Relaxed structures: WMoS3Se

One point defect at a time was put into WMoS3Se: S vacancy (site 3 of 3); Mo vacancy (site 2 of 2); W vacancy. The perfect cell has 24 atoms. Its lattice was held, and the atoms relaxed.

WMoS3Se (Imm2), relaxed in r2SCAN+D3(BJ)-ATM:
{"group": "Imm2", "cell": {"a": 3.205, "b": 25.479, "c": 5.544}, "sites": [["Mo", "2a", 0, 0, 0.3336], ["Mo", "2b", 0, 0.5, 0.334], ["S", "4d", 0, 0.0606, 0.6668], ["S", "4d", 0, 0.1901, 0.3331], ["S", "4d", 0, 0.4393, 0.6676], ["Se", "4d", 0, 0.3175, 0.3326], ["W", "4d", 0, 0.25, 0.6662]]}

A neutral S vacancy (site 3 of 3) in WMoS3Se (Imm2), 24-atom cell, relaxed in r2SCAN+D3(BJ):
23
Lattice="-3.2006 0 -5.5371 3.2006 0 -5.5371 1.6003 -12.597 -2.7685" pbc="T T T"
Mo 1.584 -12.583 -12.034
S 1.588 -11.05 -10.172
W 1.601 -6.314 -10.128
Mo 0 -12.59 -9.253
Mo 3.201 -12.588 -9.236
Se 0 -8.032 -9.208
S 0 -4.785 -9.205
S 0 -11.045 -7.42
W 0 -6.312 -7.36
W 3.2 -6.309 -7.359
S 0.027 -1.529 -7.428
Mo 1.617 -12.583 -6.497
S -1.601 -7.839 -6.436
S 1.601 -7.839 -6.436
Se -1.6 -4.591 -6.438
Se 1.599 -4.591 -6.437
S 1.613 -11.05 -4.635
W 1.599 -6.314 -4.59
S -1.6 -1.529 -4.603
S 1.601 -1.502 -4.637
Se 0 -8.035 -3.664
S 0 -4.784 -3.667
S -0.026 -1.529 -1.891

A neutral S vacancy (site 3 of 3) in WMoS3Se (Imm2), 24-atom cell, relaxed in rVV10:
23
Lattice="-3.2489 0 -5.6199 3.2489 0 -5.6199 1.6245 -12.6815 -2.8099" pbc="T T T"
Mo 1.609 -12.666 -12.217
S 1.614 -11.112 -10.327
W 1.625 -6.356 -10.277
Mo 0.001 -12.672 -9.392
Mo 3.249 -12.672 -9.377
Se 0 -8.11 -9.343
S -0.001 -4.805 -9.34
S 0.001 -11.106 -7.532
W 0 -6.354 -7.468
W 3.248 -6.352 -7.467
S 0.025 -1.55 -7.541
Mo 1.641 -12.666 -6.597
S -1.625 -7.903 -6.53
S 1.624 -7.904 -6.529
Se -1.624 -4.597 -6.533
Se 1.623 -4.597 -6.531
S 1.636 -11.112 -4.707
W 1.623 -6.356 -4.657
S -1.624 -1.551 -4.676
S 1.625 -1.521 -4.709
Se -0.001 -8.114 -3.717
S 0 -4.804 -3.719
S -0.024 -1.55 -1.921

A neutral S vacancy (site 3 of 3) in WMoS3Se (Imm2), 24-atom cell, relaxed in r2SCAN+D3(BJ)-ATM:
23
Lattice="-3.2048 0 -5.5437 3.2048 0 -5.5437 1.6024 -12.7394 -2.7719" pbc="T T T"
Mo 1.586 -12.729 -12.047
S 1.591 -11.196 -10.182
W 1.603 -6.383 -10.141
Mo 0 -12.736 -9.263
Mo 3.205 -12.734 -9.247
Se 0 -8.102 -9.219
S 0 -4.856 -9.218
S 0 -11.191 -7.428
W 0 -6.381 -7.37
W 3.204 -6.379 -7.369
S 0.027 -1.532 -7.435
Mo 1.619 -12.729 -6.503
S -1.603 -7.907 -6.445
S 1.603 -7.907 -6.445
Se -1.602 -4.66 -6.447
Se 1.602 -4.659 -6.446
S 1.614 -11.196 -4.638
W 1.602 -6.384 -4.597
S -1.602 -1.533 -4.608
S 1.602 -1.504 -4.642
Se 0 -8.105 -3.671
S 0 -4.855 -3.673
S -0.027 -1.532 -1.892

A neutral Mo vacancy (site 2 of 2) in WMoS3Se (Imm2), 24-atom cell, spin-polarized, relaxed in r2SCAN+D3(BJ):
23
Lattice="-3.2006 0 -5.5371 3.2006 0 -5.5371 1.6003 -12.597 -2.7685" pbc="T T T"
S 1.573 -11.071 -10.153
W 1.6 -6.301 -10.166
Se 0 -8.021 -9.245
S 0.001 -4.773 -9.243
Mo -0.042 0 -9.192
S 0 -11.076 -7.366
W 0 -6.296 -7.398
W 3.201 -6.297 -7.397
S -0.028 -1.526 -7.384
S 3.201 -11.062 -7.326
S -1.6 -7.824 -6.475
S 1.6 -7.823 -6.474
Se -1.601 -4.576 -6.476
Se 1.601 -4.576 -6.476
Mo -1.6 0 -6.492
S 1.627 -11.072 -4.617
W 1.6 -6.3 -4.629
S -1.601 -1.521 -4.597
S 1.601 -1.535 -4.558
Se 0 -8.021 -3.707
S -0.001 -4.774 -3.705
Mo 0.042 0 -3.657
S 0.027 -1.525 -1.849

A neutral Mo vacancy (site 2 of 2) in WMoS3Se (Imm2), 24-atom cell, spin-polarized, relaxed in rVV10 (doubtful):
23
Lattice="-3.2489 0 -5.6199 3.2489 0 -5.6199 1.6245 -12.6815 -2.8099" pbc="T T T"
S 1.599 -11.132 -10.301
W 1.624 -6.344 -10.322
Se 0 -8.1 -9.387
S 0.001 -4.793 -9.385
Mo -0.042 0 -9.325
S 0 -11.139 -7.472
W 0 -6.338 -7.512
W 3.249 -6.34 -7.512
S -0.025 -1.549 -7.491
S 3.249 -11.125 -7.433
S -1.624 -7.888 -6.575
S 1.623 -7.888 -6.575
Se -1.625 -4.581 -6.577
Se 1.625 -4.581 -6.576
Mo -1.624 0 -6.587
S 1.65 -11.132 -4.681
W 1.624 -6.342 -4.702
S -1.624 -1.543 -4.662
S 1.624 -1.556 -4.623
Se 0 -8.1 -3.766
S -0.001 -4.794 -3.765
Mo 0.042 0 -3.704
S 0.025 -1.549 -1.871

A neutral Mo vacancy (site 2 of 2) in WMoS3Se (Imm2), 24-atom cell, spin-polarized, relaxed in r2SCAN+D3(BJ)-ATM:
23
Lattice="-3.2048 0 -5.5437 3.2048 0 -5.5437 1.6024 -12.7394 -2.7719" pbc="T T T"
S 1.571 -11.211 -10.171
W 1.602 -6.372 -10.174
Se 0 -8.093 -9.251
S 0 -4.846 -9.25
Mo -0.042 0 -9.205
S 0 -11.219 -7.379
W 0 -6.367 -7.403
W 3.205 -6.368 -7.402
S -0.031 -1.528 -7.399
S 3.205 -11.206 -7.337
S -1.602 -7.894 -6.478
S 1.602 -7.893 -6.478
Se -1.603 -4.647 -6.48
Se 1.603 -4.647 -6.479
Mo -1.603 0 -6.506
S 1.633 -11.211 -4.629
W 1.602 -6.371 -4.631
S -1.602 -1.52 -4.607
S 1.603 -1.534 -4.566
Se 0 -8.093 -3.707
S -0.001 -4.846 -3.706
Mo 0.043 0 -3.662
S 0.031 -1.529 -1.857

A neutral W vacancy in WMoS3Se (Imm2), 24-atom cell, relaxed in r2SCAN+D3(BJ):
23
Lattice="-3.2006 0 -5.5371 3.2006 0 -5.5371 1.6003 -12.597 -2.7685" pbc="T T T"
S 1.599 -11.058 -10.148
S 0.09 -4.92 -9.365
Mo 0.001 -0.01 -9.225
Se -0.229 -8.115 -9.081
S 0.001 -11.064 -7.375
S 3.199 -11.062 -7.369
W -0.09 -6.301 -7.39
W 3.29 -6.301 -7.389
S 0.007 -1.545 -7.381
Se -1.6 -4.378 -6.788
S 1.6 -7.755 -6.463
Se 1.6 -4.607 -6.53
Mo -1.601 -0.011 -6.458
Mo 1.6 -0.002 -6.453
S -1.601 -7.522 -6.127
S 1.601 -11.072 -4.625
W 1.601 -6.233 -4.587
S -1.604 -1.561 -4.612
S 1.603 -1.562 -4.61
S -0.081 -4.913 -3.824
Mo -0.001 -0.018 -3.693
Se 0.225 -8.112 -3.545
S -0.008 -1.549 -1.844

A neutral W vacancy in WMoS3Se (Imm2), 24-atom cell, relaxed in rVV10:
23
Lattice="-3.2489 0 -5.6199 3.2489 0 -5.6199 1.6245 -12.6815 -2.8099" pbc="T T T"
S 1.622 -11.118 -10.307
S 0.091 -4.943 -9.493
Mo 0 -0.008 -9.37
Se -0.197 -8.186 -9.223
S 0.001 -11.124 -7.49
S 3.246 -11.122 -7.485
W -0.087 -6.354 -7.495
W 3.335 -6.354 -7.493
S 0.006 -1.564 -7.497
Se -1.622 -4.392 -6.878
Se 1.625 -4.621 -6.618
Mo -1.626 -0.008 -6.56
Mo 1.624 0.001 -6.556
S 1.625 -7.828 -6.546
S -1.624 -7.594 -6.219
S 1.624 -11.133 -4.701
S -1.629 -1.581 -4.687
S 1.627 -1.582 -4.686
W 1.625 -6.277 -4.647
S -0.069 -4.924 -3.864
Mo -0.002 -0.018 -3.755
Se 0.185 -8.177 -3.606
S -0.009 -1.568 -1.878

A neutral W vacancy in WMoS3Se (Imm2), 24-atom cell, relaxed in r2SCAN+D3(BJ)-ATM:
23
Lattice="-3.2048 0 -5.5437 3.2048 0 -5.5437 1.6024 -12.7394 -2.7719" pbc="T T T"
S 1.601 -11.202 -10.16
S 0.092 -4.995 -9.38
Mo 0.001 -0.011 -9.236
Se -0.243 -8.195 -9.086
S 0.001 -11.208 -7.384
S 3.204 -11.206 -7.378
W -0.093 -6.366 -7.4
W 3.296 -6.365 -7.4
S 0.007 -1.547 -7.388
Se -1.603 -4.437 -6.805
S 1.602 -7.818 -6.473
Se 1.601 -4.674 -6.537
Mo -1.602 -0.012 -6.465
Mo 1.603 -0.004 -6.461
S -1.604 -7.583 -6.134
S 1.604 -11.215 -4.628
W 1.603 -6.306 -4.592
S -1.605 -1.561 -4.617
S 1.606 -1.562 -4.615
S -0.091 -4.996 -3.837
Mo -0.001 -0.019 -3.697
Se 0.244 -8.194 -3.541
S -0.007 -1.55 -1.846
